Relaxed structures: Cd2Zn3Se5

In Cd2Zn3Se5, one Zn atom in 9 (site 1 of 2) was replaced by Li, Fe or Cu. All runs used one cell of 30 atoms, in which the atoms and the lattice relaxed.

Cd2Zn3Se5 (Cm), relaxed in r2SCAN (VASP):
{"group": "Cm", "cell": {"a": 7.145, "b": 20.842, "c": 4.119, "beta": 125.19}, "sites": [["Cd", "4b", 0.4972, 0.304, 0.9972], ["Se", "2a", 0.2367, 0, 0.7366], ["Se", "4b", 0.2346, 0.4075, 0.7346], ["Se", "4b", 0.2776, 0.193, 0.7775], ["Zn", "2a", 0.497, 0.5, 0.997], ["Zn", "4b", 0.4988, 0.0931, 0.9988]]}

Cd2Zn3Se5 (Cm), relaxed in PBEsol (VASP):
{"group": "Cm", "cell": {"a": 7.107, "b": 20.689, "c": 4.095, "beta": 125.17}, "sites": [["Cd", "4b", 0.4975, 0.3039, 0.9976], ["Se", "2a", 0.2366, 0, 0.7366], ["Se", "4b", 0.2348, 0.4073, 0.7347], ["Se", "4b", 0.2767, 0.1932, 0.7767], ["Zn", "2a", 0.4974, 0.5, 0.9974], ["Zn", "4b", 0.499, 0.0932, 0.999]]}

Li substituting for Zn (site 1 of 2) in Cd2Zn3Se5 (Cm), 1 in 9, relaxed in r2SCAN (VASP):
30
Lattice="-4.124 0 -5.8667 -8.2141 0 5.8428 2.062 10.3914 2.9334" pbc="T T T"
Se -4.127 1.933 -4.298
Zn -6.151 1.941 -2.945
Zn -2.121 1.918 -2.919
Cd -2.063 6.341 -2.876
Se -6.19 4.019 -1.623
Se -2.034 4.014 -1.624
Se -10.221 0 -1.437
Se -6.174 0 -1.403
Se -2.092 0 -1.418
Se -2.065 8.459 -1.365
Zn -8.235 0 -0.014
Zn -4.101 0 -0.037
Cd -8.249 4.06 0.027
Cd -4.108 4.077 -0.005
Zn -4.089 8.45 -0.012
Zn -0.059 8.473 0.014
Cd -0.001 4.05 0.058
Se -8.227 6.385 1.288
Se -4.128 6.373 1.311
Se 0.028 6.377 1.309
Se -4.092 1.927 1.527
Se -8.226 1.915 1.558
Zn -6.142 1.909 2.925
Cd -2.046 6.315 2.928
Cd -6.187 6.331 2.96
Se -6.165 4.007 4.221
Se -6.164 8.476 4.491
Se -2.03 8.464 4.46
Li -8.204 0 5.816
Zn -4.08 8.483 5.858

Li substituting for Zn (site 1 of 2) in Cd2Zn3Se5 (Cm), 1 in 9, relaxed in PBEsol (VASP):
30
Lattice="-4.1016 0 -5.8365 -8.1658 0 5.8101 2.0508 10.3098 2.9182" pbc="T T T"
Se -4.109 1.912 -4.28
Zn -6.121 1.934 -2.925
Zn -2.113 1.902 -2.909
Cd -2.048 6.292 -2.86
Se -6.151 3.994 -1.606
Se -2.016 3.985 -1.613
Se -10.17 0 -1.429
Se -6.137 0 -1.397
Se -2.078 0 -1.408
Se -2.059 8.398 -1.361
Zn -8.186 0 -0.024
Zn -4.08 0 -0.038
Cd -8.2 4.033 0.026
Cd -4.077 4.047 -0.01
Zn -4.07 8.376 -0.007
Zn -0.063 8.408 0.009
Cd 0.003 4.018 0.058
Se -8.177 6.334 1.286
Se -4.101 6.316 1.312
Se 0.035 6.325 1.305
Se -8.181 1.902 1.546
Se -4.067 1.917 1.517
Zn -6.107 1.895 2.9
Cd -6.15 6.277 2.945
Cd -2.026 6.263 2.909
Se -6.126 3.976 4.205
Se -2.016 8.393 4.435
Se -6.13 8.408 4.465
Li -8.167 0 5.775
Zn -4.056 8.415 5.819

Fe substituting for Zn (site 1 of 2) in Cd2Zn3Se5 (Cm), 1 in 9, spin-polarized, relaxed in r2SCAN (VASP):
30
Lattice="-4.1166 0 -5.8603 -8.2335 0 5.8605 2.0583 10.3974 2.9302" pbc="T T T"
Fe -4.115 0 -5.851
Se -4.121 1.905 -4.288
Zn -6.187 1.938 -2.917
Zn -2.055 1.942 -2.922
Cd -2.055 6.339 -2.907
Se -6.178 4.017 -1.624
Se -2.049 4.023 -1.624
Se -10.293 0 -1.399
Se -6.182 0 -1.384
Se -2.055 0 -1.395
Se -2.063 8.493 -1.358
Zn -8.238 0 0.018
Zn -4.121 0 0.012
Cd -8.234 4.081 0.018
Cd -4.114 4.077 0.006
Cd 0.003 4.058 0.023
Zn -4.128 8.459 0.013
Zn 0.004 8.455 0.008
Se -8.234 6.388 1.308
Se -4.12 6.381 1.306
Se 0.009 6.375 1.306
Se -4.115 1.926 1.547
Se -8.233 1.926 1.553
Zn -6.17 1.938 2.932
Cd -6.176 6.317 2.948
Cd -2.055 6.32 2.936
Se -6.176 4.009 4.238
Se -6.175 8.471 4.483
Se -2.057 8.471 4.477
Zn -4.112 8.46 5.863

Fe substituting for Zn (site 1 of 2) in Cd2Zn3Se5 (Cm), 1 in 9, spin-polarized, relaxed in PBEsol (VASP):
30
Lattice="-4.0923 0 -5.8042 -8.1886 0 5.807 2.0462 10.3307 2.9021" pbc="T T T"
Se -4.097 1.876 -4.276
Zn -6.14 1.925 -2.895
Zn -2.051 1.919 -2.893
Cd -2.046 6.295 -2.882
Se -6.141 3.992 -1.605
Se -2.045 3.995 -1.609
Se -10.249 0 -1.36
Se -6.138 0 -1.371
Se -2.022 0 -1.352
Se -2.051 8.455 -1.374
Fe -12.273 0 0.01
Zn -8.188 0 0.013
Zn -4.088 0 0.012
Cd 0 4.036 0.02
Cd -8.189 4.053 0.019
Cd -4.092 4.052 0.012
Zn -4.094 8.405 0.007
Zn -0.005 8.412 0.009
Se -8.19 6.344 1.299
Se -4.095 6.339 1.297
Se 0.001 6.335 1.293
Se -8.19 1.915 1.542
Se -4.093 1.915 1.539
Zn -6.14 1.919 2.907
Cd -6.143 6.278 2.921
Cd -2.046 6.279 2.915
Se -6.143 3.987 4.201
Se -6.144 8.416 4.444
Se -2.047 8.416 4.441
Zn -4.094 8.411 5.809

Cu substituting for Zn (site 1 of 2) in Cd2Zn3Se5 (Cm), 1 in 9, relaxed in r2SCAN (VASP):
30
Lattice="-4.0983 0 -5.8319 -8.2083 0 5.8402 2.0492 10.3922 2.916" pbc="T T T"
Cu -4.102 0 -5.82
Se -4.098 1.874 -4.301
Zn -6.131 1.931 -2.916
Zn -2.061 1.913 -2.906
Cd -2.05 6.349 -2.876
Se -6.156 4.01 -1.616
Se -2.046 4.012 -1.625
Se -10.289 0 -1.358
Se -6.151 0 -1.378
Se -2.014 0 -1.36
Se -2.049 8.518 -1.385
Zn -8.228 0 0.004
Zn -4.08 0 0.003
Cd -0.001 4.043 0.04
Cd -8.212 4.072 0.028
Cd -4.099 4.073 0.021
Zn -4.082 8.461 0
Zn -0.012 8.479 0.01
Se -8.215 6.387 1.301
Se -4.107 6.382 1.3
Se 0.003 6.381 1.29
Se -4.097 1.919 1.549
Se -8.209 1.917 1.553
Zn -6.152 1.911 2.94
Cd -6.163 6.321 2.944
Cd -2.05 6.319 2.936
Se -6.165 4.006 4.217
Se -6.16 8.475 4.469
Se -2.048 8.473 4.465
Zn -4.103 8.481 5.856

Cu substituting for Zn (site 1 of 2) in Cd2Zn3Se5 (Cm), 1 in 9, relaxed in PBEsol (VASP):
30
Lattice="-4.0736 0 -5.7995 -8.1533 0 5.8037 2.0368 10.3149 2.8997" pbc="T T T"
Cu -4.078 0 -5.795
Se -4.074 1.856 -4.287
Zn -6.09 1.917 -2.901
Zn -2.058 1.898 -2.89
Cd -2.035 6.3 -2.858
Se -6.113 3.984 -1.604
Se -2.029 3.985 -1.612
Se -6.113 0 -1.37
Se -2.037 8.459 -1.388
Se -10.234 0 -1.348
Se -1.994 0 -1.347
Zn -8.18 0 -0.002
Zn -4.052 0 0
Cd -8.158 4.042 0.023
Cd -4.068 4.044 0.018
Cd 0.002 4.015 0.042
Zn -4.053 8.398 -0.001
Zn -0.021 8.417 0.01
Se -8.16 6.336 1.294
Se -4.076 6.331 1.295
Se 0.008 6.33 1.288
Se -8.158 1.906 1.541
Se -4.07 1.909 1.539
Zn -6.113 1.895 2.918
Cd -6.121 6.272 2.923
Cd -2.032 6.271 2.917
Se -6.123 3.979 4.193
Se -6.122 8.408 4.441
Se -2.033 8.406 4.438
Zn -4.076 8.42 5.818
